Relaxed structures: AgInTe2

In AgInTe2, a fraction x of the In atoms was replaced by Al. Every composition used one cell of 16 atoms with 4 of these sites, and the atoms and the lattice relaxed.

AgInTe2 (Fdd2), relaxed in r2SCAN (VASP):
{"group": "Fdd2", "cell": {"a": 9.219, "b": 9.221, "c": 12.823}, "sites": [["Ag", "8a", 0, 0, 0.0001], ["In", "8a", 0, 0, 0.5], ["Te", "16b", 0.0017, 0.2484, 0.125]]}

AgInTe2 (Fdd2), relaxed in PBE (VASP):
{"group": "Fdd2", "cell": {"a": 9.294, "b": 9.295, "c": 12.981}, "sites": [["Ag", "8a", 0, 0, 0.0001], ["In", "8a", 0, 0, 0.5001], ["Te", "16b", 0.0027, 0.2473, 0.1249]]}

Ag4AlIn3Te8 (C2), relaxed in PBE (VASP):
{"group": "C2", "cell": {"a": 9.237, "b": 12.795, "c": 9.237, "beta": 90.01}, "sites": [["Ag", "2a", 0, 0.5007, 0], ["Ag", "2b", 0, 0.9984, 0.5], ["Ag", "4c", 0.245, 0.75, 0.7445], ["Al", "2b", 0, 0.501, 0.5], ["In", "2a", 0, 0.9993, 0], ["In", "4c", 0.248, 0.25, 0.746], ["Te", "4c", 0.0002, 0.6193, 0.7393], ["Te", "4c", 0.0056, 0.1249, 0.2532], ["Te", "4c", 0.2398, 0.3833, 0.4978], ["Te", "4c", 0.2479, 0.3727, 0.0034]]}

Ag2AlInTe4 (C2), relaxed in r2SCAN (VASP):
{"group": "C2", "cell": {"a": 9.115, "b": 12.456, "c": 6.445, "beta": 134.99}, "sites": [["Ag", "2a", 0, 0, 0], ["Ag", "2b", 0, 0.2499, 0.5], ["Al", "2b", 0, 0.75, 0.5], ["In", "2a", 0, 0.5, 0], ["Te", "4c", 0.2371, 0.8693, 0.4963], ["Te", "4c", 0.2407, 0.6308, 0.9778]]}

Ag2AlInTe4 (C2), relaxed in PBE (VASP):
{"group": "C2", "cell": {"a": 9.179, "b": 12.612, "c": 6.49, "beta": 134.99}, "sites": [["Ag", "2a", 0, 0, 0], ["Ag", "2b", 0, 0.2498, 0.5], ["Al", "2b", 0, 0.75, 0.5], ["In", "2a", 0, 0.5, 0], ["Te", "4c", 0.2367, 0.8691, 0.4941], ["Te", "4c", 0.2424, 0.631, 0.979]]}

Ag4Al3InTe8 (C2), relaxed in PBE (VASP):
{"group": "C2", "cell": {"a": 9.124, "b": 12.419, "c": 9.124, "beta": 90.01}, "sites": [["Ag", "2a", 0, 0.998, 0], ["Ag", "2b", 0, 0.5014, 0.5], ["Ag", "4c", 0.2448, 0.7499, 0.7548], ["Al", "2a", 0, 0.5011, 0], ["Al", "4c", 0.2477, 0.2501, 0.7543], ["In", "2b", 0, 0.9991, 0.5], ["Te", "4c", 0.0075, 0.1309, 0.7535], ["Te", "4c", 0.013, 0.6252, 0.2394], ["Te", "4c", 0.24, 0.3775, 0.9896], ["Te", "4c", 0.2475, 0.3666, 0.5101]]}

AgAlTe2 (Fdd2), relaxed in PBE (VASP):
{"group": "Fdd2", "cell": {"a": 9.068, "b": 9.068, "c": 12.232}, "sites": [["Ag", "8a", 0, 0, 0.2499], ["Al", "8a", 0, 0, 0.75], ["Te", "16b", 0.0102, 0.2399, 0.875]]}
